Relaxed structures: IrTe2

In IrTe2, every Ir atom was replaced by Zr, Rh or Pd. Each began in the structure of IrTe2, and the atoms and the lattice relaxed within its symmetry.

IrTe2 (P-3m1), relaxed in PBE+D3(BJ) (VASP):
{"group": "P-3m1", "cell": {"a": 3.939, "c": 5.29}, "sites": [["Ir", "1a", 0, 0, 0], ["Te", "2d", "1/3", "2/3", 0.7402]]}

IrTe2 (P-3m1), relaxed in r2SCAN+rVV10 (VASP):
{"group": "P-3m1", "cell": {"a": 3.946, "c": 5.448}, "sites": [["Ir", "1a", 0, 0, 0], ["Te", "2d", "1/3", "2/3", 0.7484]]}

RhTe2 (P-3m1), relaxed in PBE+D3(BJ) (VASP):
{"group": "P-3m1", "cell": {"a": 3.91, "c": 5.265}, "sites": [["Rh", "1a", 0, 0, 0], ["Te", "2d", "1/3", "2/3", 0.7379]]}

RhTe2 (P-3m1), relaxed in r2SCAN+rVV10 (VASP):
{"group": "P-3m1", "cell": {"a": 3.921, "c": 5.428}, "sites": [["Rh", "1a", 0, 0, 0], ["Te", "2d", "1/3", "2/3", 0.7462]]}

ZrTe2 (P-3m1), held on the lattice of IrTe2, relaxed in PBE+D3(BJ) (VASP):
{"group": "P-3m1", "cell": {"a": 3.939, "c": 5.29}, "sites": [["Te", "2d", "1/3", "2/3", 0.7031], ["Zr", "1a", 0, 0, 0]]}

ZrTe2 (P-3m1), held on the lattice of IrTe2, relaxed in r2SCAN+rVV10 (VASP):
{"group": "P-3m1", "cell": {"a": 3.946, "c": 5.448}, "sites": [["Te", "2d", "1/3", "2/3", 0.706], ["Zr", "1a", 0, 0, 0]]}
